Computed properties of HCoSe2 (Cmcm)

This crystal was derived from HFeO2 (Cmcm) by replacing O by Se, then replacing Fe by Co.

Method
The geometry is from PBEsol (VASP, 520 eV cutoff) under symmetry constraints. Values from the machine-learned potential PET-OMat-S follow a separate relaxation.

Computing times, on virtual CPUs of a shared Intel Xeon server
Method | k-points | One run
PBEsol (VASP) | 10×8×10 | 1.9 min on 2 CPUs
TPSS (VASP) | 10×8×10 | 5.5 min on 4 CPUs
HSEsol (VASP) | 6×5×6 | 71 min on 16 CPUs
PET-OMat-S | n/a | under 1 s on 1 CPU
One run is the wall time to compute the 8-atom cell from scratch, at fixed geometry with those k-points, plus any analysis of its bands, orbitals and charges, which differs between methods.

A machine-learned potential finds that this structure, once disturbed, distorts and gains at least 45 meV per atom. The properties listed below are for a state with no moment on Co. The density of states is a broadened average over interpolated bands, and can be 20% or more from the value at the Fermi level itself.

Structure
The crystal is orthorhombic (Cmcm). Its primitive cell in extended XYZ format, in Å:
8
Lattice="3.5532 0 0 0 0 4.682 1.7766 -7.7336 0" pbc="T T T"
H 0 0 0
H 0 0 2.341
Se 3.553 -4.356 1.171
Se 1.777 -3.377 3.512
Se 3.553 -1.309 1.171
Se 1.777 -6.424 3.512
Co 1.777 -2.801 1.171
Co 3.553 -4.933 3.512

Stability
At 0 K, PET-OMat-S finds it unstable, with imaginary vibration at the zone centre (down to 557i cm⁻¹).

Properties
Formation energy (eV/atom): PBEsol gives −0.164, PET-OMat-S gives −0.116
Volume per atom (Å³): PBEsol gives 16.08, PET-OMat-S gives 16.78
Bulk modulus (GPa): PET-OMat-S gives 77
Density of states at E_F (states/eV per atom): PBEsol gives 0.38

It has no band gap in PBEsol, and the states at the Fermi level are mainly Co d and Se p.